Relaxed structures: InAlAsSb

In InAlAsSb, one Al atom in 8 was replaced by Si, Zn or Cd. All runs used one cell of 32 atoms, in which the atoms and the lattice relaxed.

Si substituting for Al in InAlAsSb (Pmm2), 1 in 8, relaxed in PBEsol (VASP):
{"group": "Fmm2", "cell": {"a": 17.279, "b": 17.363, "c": 12.181}, "sites": [["Al", "4a", 0, 0, 0.4906], ["Al", "8b", 0.25, 0.25, 0.4909], ["Al", "8c", 0, 0.2487, 0.4902], ["Al", "8d", 0.2491, 0, 0.9886], ["As", "8c", 0, 0.1241, 0.3856], ["As", "8c", 0, 0.1248, 0.8872], ["As", "16e", 0.2493, 0.125, 0.3843], ["In", "16e", 0.1236, 0.1256, 0.2582], ["In", "16e", 0.1253, 0.1245, 0.7596], ["Sb", "8d", 0.1221, 0, 0.1142], ["Sb", "8d", 0.126, 0, 0.6165], ["Sb", "16e", 0.1247, 0.2495, 0.6166], ["Si", "4a", 0, 0, 0.988]]}

Zn substituting for Al in InAlAsSb (Pmm2), 1 in 8, relaxed in PBEsol (VASP):
{"group": "Fmm2", "cell": {"a": 17.095, "b": 17.321, "c": 12.272}, "sites": [["Al", "4a", 0, 0, 0.509], ["Al", "8b", 0.25, 0.25, 0.0089], ["Al", "8c", 0, 0.2495, 0.0068], ["Al", "8d", 0.2498, 0, 0.5111], ["As", "8d", 0.1243, 0, 0.6173], ["As", "8d", 0.1248, 0, 0.1138], ["As", "16e", 0.1248, 0.2496, 0.1159], ["In", "16e", 0.1233, 0.1257, 0.7413], ["In", "16e", 0.1259, 0.1234, 0.2389], ["Sb", "8c", 0, 0.1225, 0.8873], ["Sb", "8c", 0, 0.1246, 0.383], ["Sb", "16e", 0.2496, 0.1247, 0.8849], ["Zn", "4a", 0, 0, 0.0101]]}

Cd substituting for Al in InAlAsSb (Pmm2), 1 in 8, relaxed in PBEsol (VASP):
{"group": "Fmm2", "cell": {"a": 17.233, "b": 17.386, "c": 12.282}, "sites": [["Al", "4a", 0, 0, 0.5086], ["Al", "8b", 0.25, 0.25, 0.0088], ["Al", "8c", 0, 0.2483, 0.507], ["Al", "8d", 0.247, 0, 0.5116], ["As", "8d", 0.1228, 0, 0.6174], ["As", "8d", 0.1321, 0, 0.1199], ["As", "16e", 0.1252, 0.2493, 0.1148], ["Cd", "4a", 0, 0, 0.0109], ["In", "16e", 0.1246, 0.1263, 0.74], ["In", "16e", 0.1272, 0.1248, 0.2409], ["Sb", "8c", 0, 0.1236, 0.3817], ["Sb", "8c", 0, 0.1289, 0.8809], ["Sb", "16e", 0.2488, 0.1249, 0.8858]]}
